Relaxed structures: Cu2HgGeS4

Shear strain was applied to Cu2HgGeS4 between [001] and [110]. The strain is the decrease of the right angle between them, in hundredths of a radian. Only the atoms relaxed in the strained cells.

Cu2HgGeS4 (I-42m), relaxed in optPBE-vdW (VASP):
{"group": "I-42m", "cell": {"a": 5.608, "c": 10.645}, "sites": [["Cu", "4d", 0, 0.5, 0.25], ["Ge", "2b", 0, 0, 0.5], ["Hg", "2a", 0, 0, 0], ["S", "8i", 0.2248, 0.2248, 0.6357]]}

Cu2HgGeS4 (I-42m), relaxed in HSE12s+SOC (our DFT code):
{"group": "I-42m", "cell": {"a": 5.506, "c": 10.658}, "sites": [["Cu", "4d", 0, 0.5, 0.25], ["Ge", "2b", 0, 0, 0.5], ["Hg", "2a", 0, 0, 0], ["S", "8i", 0.2248, 0.2248, 0.6297]]}

Cu2HgGeS4 (I-42m), relaxed in AM05 (SIESTA):
{"group": "I-42m", "cell": {"a": 5.513, "c": 10.504}, "sites": [["Cu", "4d", 0, 0.5, 0.25], ["Ge", "2b", 0, 0, 0.5], ["Hg", "2a", 0, 0, 0], ["S", "8i", 0.2282, 0.2282, 0.6368]]}

Cu2HgGeS4 (I-42m), +1.12% shear strain between [001] and [110], relaxed in r2SCAN (our DFT code):
{"group": "Cm", "cell": {"a": 7.788, "b": 7.788, "c": 6.499, "beta": 126.17}, "sites": [["Cu", "4b", 0.0001, 0.2492, 0.5], ["Ge", "2a", 0.0004, 0.5, 0.9999], ["Hg", "2a", 0.0031, 0, 0], ["S", "2a", 0.3589, 0.5, 0.2686], ["S", "2a", 0.4102, 0, 0.2715], ["S", "4b", 0.3636, 0.2251, 0.73]]}

Cu2HgGeS4 (I-42m), +1.12% shear strain between [001] and [110], relaxed in PBEsol (our DFT code):
{"group": "Cm", "cell": {"a": 7.717, "b": 7.717, "c": 6.464, "beta": 126.01}, "sites": [["Cu", "4b", 0.0002, 0.2493, 0.5], ["Ge", "2a", 0.0005, 0.5, 0.9999], ["Hg", "2a", 0.0029, 0, 0.0001], ["S", "2a", 0.3632, 0.5, 0.2722], ["S", "2a", 0.4093, 0, 0.2747], ["S", "4b", 0.3619, 0.2276, 0.7266]]}

Cu2HgGeS4 (I-42m), +1.12% shear strain between [001] and [110], relaxed in r2SCAN+SOC (our DFT code):
{"group": "Cm", "cell": {"a": 7.769, "b": 7.769, "c": 6.502, "beta": 126.04}, "sites": [["Cu", "4b", 0.0002, 0.2493, 0.5], ["Ge", "2a", 0.0004, 0.5, 0], ["Hg", "2a", 0.003, 0, 0], ["S", "2a", 0.3593, 0.5, 0.2679], ["S", "2a", 0.409, 0, 0.2707], ["S", "4b", 0.364, 0.2259, 0.7307]]}

Cu2HgGeS4 (I-42m), +1.12% shear strain between [001] and [110], relaxed in HSE12s+SOC (our DFT code):
{"group": "Cm", "cell": {"a": 7.788, "b": 7.787, "c": 6.565, "beta": 125.74}, "sites": [["Cu", "4b", 0.0008, 0.2494, 0.5], ["Ge", "2a", 0.0001, 0.5, 0], ["Hg", "2a", 0.0018, 0, 0], ["S", "2a", 0.353, 0.5, 0.2584], ["S", "2a", 0.4043, 0, 0.2604], ["S", "4b", 0.3696, 0.2248, 0.7406]]}

Cu2HgGeS4 (I-42m), +2.25% shear strain between [001] and [110], relaxed in r2SCAN (our DFT code):
{"group": "Cm", "cell": {"a": 7.789, "b": 7.788, "c": 6.464, "beta": 125.75}, "sites": [["Cu", "4b", 0.0003, 0.2484, 0.5], ["Ge", "2a", 0.0008, 0.5, 0.9998], ["Hg", "2a", 0.0062, 0, 0], ["S", "2a", 0.3576, 0.5, 0.267], ["S", "2a", 0.4104, 0, 0.273], ["S", "4b", 0.3622, 0.2252, 0.7301]]}

Cu2HgGeS4 (I-42m), +2.25% shear strain between [001] and [110], relaxed in PBEsol (our DFT code):
{"group": "Cm", "cell": {"a": 7.718, "b": 7.717, "c": 6.429, "beta": 125.59}, "sites": [["Cu", "4b", 0.0004, 0.2487, 0.5], ["Ge", "2a", 0.0009, 0.5, 0.9997], ["Hg", "2a", 0.0058, 0, 0.0002], ["S", "2a", 0.362, 0.5, 0.2709], ["S", "2a", 0.4094, 0, 0.2759], ["S", "4b", 0.3605, 0.2277, 0.7266]]}

Cu2HgGeS4 (I-42m), +2.25% shear strain between [001] and [110], relaxed in r2SCAN+SOC (our DFT code):
{"group": "Cm", "cell": {"a": 7.77, "b": 7.769, "c": 6.467, "beta": 125.62}, "sites": [["Cu", "4b", 0.0005, 0.2485, 0.5], ["Ge", "2a", 0.0007, 0.5, 0.9998], ["Hg", "2a", 0.006, 0, 0.0001], ["S", "2a", 0.358, 0.5, 0.2665], ["S", "2a", 0.4091, 0, 0.272], ["S", "4b", 0.3627, 0.2259, 0.7308]]}

Cu2HgGeS4 (I-42m), +2.25% shear strain between [001] and [110], relaxed in HSE12s+SOC (our DFT code):
{"group": "Cm", "cell": {"a": 7.788, "b": 7.787, "c": 6.529, "beta": 125.31}, "sites": [["Cu", "4b", 0.0016, 0.2489, 0.5], ["Ge", "2a", 0.0002, 0.5, 0.9999], ["Hg", "2a", 0.0036, 0, 0.0001], ["S", "2a", 0.3515, 0.5, 0.2574], ["S", "2a", 0.4038, 0, 0.2613], ["S", "4b", 0.3689, 0.2249, 0.7406]]}

Cu2HgGeS4 (I-42m), +3.38% shear strain between [001] and [110], relaxed in r2SCAN (our DFT code):
{"group": "Cm", "cell": {"a": 7.789, "b": 7.788, "c": 6.429, "beta": 125.33}, "sites": [["Cu", "4b", 0.0006, 0.2477, 0.5], ["Ge", "2a", 0.001, 0.5, 0.9995], ["Hg", "2a", 0.0091, 0, 0.0002], ["S", "2a", 0.3563, 0.5, 0.2656], ["S", "2a", 0.4104, 0, 0.2742], ["S", "4b", 0.361, 0.2253, 0.7302]]}

Cu2HgGeS4 (I-42m), +3.38% shear strain between [001] and [110], relaxed in PBEsol (our DFT code):
{"group": "Cm", "cell": {"a": 7.718, "b": 7.717, "c": 6.394, "beta": 125.16}, "sites": [["Cu", "4b", 0.0007, 0.2481, 0.5001], ["Ge", "2a", 0.0012, 0.5, 0.9994], ["Hg", "2a", 0.0087, 0, 0.0003], ["S", "2a", 0.3608, 0.5, 0.2696], ["S", "2a", 0.4095, 0, 0.277], ["S", "4b", 0.3592, 0.2278, 0.7267]]}

Cu2HgGeS4 (I-42m), +3.38% shear strain between [001] and [110], relaxed in optPBE-vdW (VASP):
{"group": "Cm", "cell": {"a": 7.932, "b": 7.931, "c": 6.53, "beta": 125.44}, "sites": [["Cu", "4b", 0.0006, 0.2478, 0.5001], ["Ge", "2a", 0.0011, 0.5, 0.9994], ["Hg", "2a", 0.0086, 0, 0.0004], ["S", "2a", 0.3569, 0.5, 0.2673], ["S", "2a", 0.4114, 0, 0.2752], ["S", "4b", 0.3604, 0.225, 0.7288]]}

Cu2HgGeS4 (I-42m), +3.38% shear strain between [001] and [110], relaxed in r2SCAN+SOC (our DFT code):
{"group": "Cm", "cell": {"a": 7.77, "b": 7.769, "c": 6.431, "beta": 125.2}, "sites": [["Cu", "4b", 0.0007, 0.2478, 0.5], ["Ge", "2a", 0.0011, 0.5, 0.9995], ["Hg", "2a", 0.009, 0, 0.0002], ["S", "2a", 0.3567, 0.5, 0.265], ["S", "2a", 0.4092, 0, 0.2733], ["S", "4b", 0.3613, 0.2261, 0.7309]]}

Cu2HgGeS4 (I-42m), +3.38% shear strain between [001] and [110], relaxed in HSE12s+SOC (our DFT code):
{"group": "Cm", "cell": {"a": 7.789, "b": 7.787, "c": 6.494, "beta": 124.89}, "sites": [["Cu", "4b", 0.0023, 0.2483, 0.4999], ["Ge", "2a", 0.0003, 0.5, 0.9997], ["Hg", "2a", 0.0055, 0, 0.0003], ["S", "2a", 0.3499, 0.5, 0.2564], ["S", "2a", 0.4033, 0, 0.2622], ["S", "4b", 0.3682, 0.2249, 0.7407]]}

Cu2HgGeS4 (I-42m), +3.38% shear strain between [001] and [110], relaxed in AM05 (SIESTA):
{"group": "Cm", "cell": {"a": 7.797, "b": 7.796, "c": 6.435, "beta": 125.33}, "sites": [["Cu", "4b", 0.0005, 0.248, 0.5], ["Ge", "2a", 0.0015, 0.5, 0.9995], ["Hg", "2a", 0.0081, 0, 0.0002], ["S", "2a", 0.3617, 0.5, 0.2699], ["S", "2a", 0.4089, 0, 0.277], ["S", "4b", 0.3594, 0.2284, 0.7267]]}
